YSbSe3 (Immm)

This crystal was built from BiSbTe3 (Immm; itself made from Sb2Te3 by substitution) by replacing Te by Se, then replacing Bi by Y.

How was it computed?
VASP relaxed the cell in PBE, with PBE PAW potentials (Se, Y_sv, Sb), a 450 eV cutoff, Gaussian smearing of 0.1 eV. A copy was also relaxed with the machine-learned potential MACE-MPA-0.

Computing times, on virtual CPUs of a shared server
Method | k-points | Work | Runs | Total CPU time
PBE (VASP) | 8×8×8 | 6 cells of 10 atoms, relaxed | 41 | 4.3 h
MACE-MPA-0 | n/a | 6 cells of 10 atoms, relaxed, some with phonons | 155 | 1.1 min
This crystal was computed as one of a series. A total includes any relaxation, mostly from another method's geometry, and further runs for band edges, spin states, other properties or references, whose cells and meshes can differ.

A machine-learned potential finds that this structure, once disturbed, distorts and gains at least 190 meV per atom.

Where are the atoms?
The crystal is orthorhombic (Immm). Its primitive cell in extended XYZ format, in Å:
10
Lattice="-4.1467 0 0 0 5.8009 0 2.0733 -2.9005 -11.4433" pbc="T T T"
Sb -2.073 0 -4.389
Sb 0 2.9 -7.055
Se 0 0 -2.607
Se -2.073 2.9 -8.836
Se -2.073 2.9 -4.016
Se 0 0 -7.427
Se -2.073 2.9 0
Se -2.073 0 0
Y -2.073 0 -9.431
Y 0 2.9 -2.013

What does the calculation predict?
Formation energy (eV/atom): PBE gives −0.793, MACE-MPA-0 gives −0.818
Volume per atom (Å³): PBE gives 27.53, MACE-MPA-0 gives 29.44

It has no band gap in PBE, and the states at the Fermi level are mainly Y d, Sb p and Se p.

What is known of its stability?
At 0 K, MACE-MPA-0 finds it unstable, with imaginary vibration at the zone centre (down to 103i cm⁻¹).